Relaxed structures: HfTiSiGe

Hydrostatic pressure was applied to HfTiSiGe. The atoms and the lattice relaxed at each pressure.

HfTiSiGe (Pmm2), at 2 GPa, relaxed in PBE (VASP):
{"group": "Pmm2", "cell": {"a": 3.793, "b": 7.501, "c": 4.694}, "sites": [["Ge", "2h", 0.5, 0.2376, 0.0509], ["Hf", "1b", 0, 0.5, 0.027], ["Hf", "1d", 0.5, 0.5, 0.5284], ["Si", "2g", 0, 0.2376, 0.552], ["Ti", "1a", 0, 0, 0.0742], ["Ti", "1c", 0.5, 0, 0.5708]]}

HfTiSiGe (Pmm2), at 4 GPa, relaxed in PBE (VASP):
{"group": "Pmm2", "cell": {"a": 3.775, "b": 7.506, "c": 4.631}, "sites": [["Ge", "2h", 0.5, 0.2375, 0.0504], ["Hf", "1b", 0, 0.5, 0.035], ["Hf", "1d", 0.5, 0.5, 0.5358], ["Si", "2g", 0, 0.2375, 0.5511], ["Ti", "1a", 0, 0, 0.0674], ["Ti", "1c", 0.5, 0, 0.5648]]}

HfTiSiGe (Pmm2), at 6 GPa, relaxed in PBE (VASP):
{"group": "Pmm2", "cell": {"a": 3.76, "b": 7.508, "c": 4.574}, "sites": [["Ge", "2h", 0.5, 0.2374, 0.0504], ["Hf", "1b", 0, 0.5, 0.0492], ["Hf", "1d", 0.5, 0.5, 0.5492], ["Si", "2g", 0, 0.2374, 0.5504], ["Ti", "1a", 0, 0, 0.0531], ["Ti", "1c", 0.5, 0, 0.5528]]}

HfTiSiGe (Pmm2), at 8 GPa, relaxed in PBE (VASP):
{"group": "Pmm2", "cell": {"a": 3.747, "b": 7.494, "c": 4.532}, "sites": [["Ge", "2h", 0.5, 0.2374, 0.0506], ["Hf", "1b", 0, 0.5, 0.0508], ["Hf", "1d", 0.5, 0.5, 0.5508], ["Si", "2g", 0, 0.2372, 0.5504], ["Ti", "1a", 0, 0, 0.0511], ["Ti", "1c", 0.5, 0, 0.5511]]}
